Crystal record: Ba2CoNbO6 (P4/mmm)

Ba2CoNbO6 was built from Ba2FeNbO6 (P4/mmm; itself made from BaTiO3 by substitution) by replacing Fe by Co.

Method
The geometry is from PBE (GPAW, 800 eV cutoff) under symmetry constraints. Values from the machine-learned potential MACE-MPA-0 follow a separate relaxation.

Computing times, on virtual CPUs of a shared server
Method | k-points | One run
PBE (GPAW) | 8×8×4 | 3.3 min on 8 CPUs
MACE-MPA-0 | n/a | under 1 s on 1 CPU
One run is the wall time to compute the 10-atom cell from scratch, at fixed geometry with those k-points, plus any analysis of its bands, orbitals and charges, which differs between methods.

A machine-learned potential finds that this structure, once disturbed, distorts and gains at least 16 meV per atom. The density of states is a broadened average over interpolated bands, and can be 20% or more from the value at the Fermi level itself. PBE often misses the gap of magnetic compounds like this one. The spins were started parallel, and another order may lie lower.

Structure
data_Ba2CoNbO6
_symmetry_space_group_name_H-M 'P4/mmm'
_symmetry_Int_Tables_number 123
_cell_length_a 4.014
_cell_length_b 4.014
_cell_length_c 8.458
_cell_angle_alpha 90
_cell_angle_beta 90
_cell_angle_gamma 90
loop_
_atom_site_label
_atom_site_fract_x
_atom_site_fract_y
_atom_site_fract_z
O1 0 0 0.2325
O2 0 0.5 0
O3 0 0.5 0.5
Co1 0 0 0.5
Nb1 0 0 0
Ba1 0.5 0.5 0.2711

Properties
Property | Method and value
Formation energy (eV/atom) | PBE gives −2.376
Spin moment per atom (μB) | PBE gives 0.30
Volume per atom (Å³) | PBE gives 13.63, MACE-MPA-0 gives 13.92
Bulk modulus (GPa) | MACE-MPA-0 gives 114
Density of states at E_F (states/eV per atom) | PBE gives 0.29

It has no band gap in PBE, and the states at the Fermi level are mainly Co d and O p.

Stability
At 0 K, MACE-MPA-0 finds it unstable, with imaginary vibration at the zone centre (down to 129i cm⁻¹).